Relaxed structures: LaTaO4

In LaTaO4, every Ta atom was replaced by P or Sb. Each began in the structure of LaTaO4, and the atoms and the lattice relaxed within its symmetry.

LaPO4 (Cmcm), unstable to distortion according to a learned potential, relaxed in LDA (VASP):
{"group": "Cmcm", "cell": {"a": 3.848, "b": 12.687, "c": 5.491}, "sites": [["La", "4c", 0, 0.1284, 0.75], ["O", "4c", 0, 0.0921, 0.25], ["O", "4c", 0, 0.4872, 0.25], ["O", "8f", 0, 0.3231, 0.5199], ["P", "4c", 0, 0.3923, 0.75]]}

LaSbO4 (Cmc21), relaxed in LDA (VASP):
{"group": "Cmc2_1", "cell": {"a": 3.947, "b": 14.537, "c": 5.544}, "sites": [["La", "4a", 0, 0.1696, 0.1725], ["O", "4a", 0, 0.0864, 0.7496], ["O", "4a", 0, 0.3025, 0.4211], ["O", "4a", 0, 0.3331, 0.9418], ["O", "4a", 0, 0.4648, 0.5628], ["Sb", "4a", 0, 0.4147, 0.2188]]}
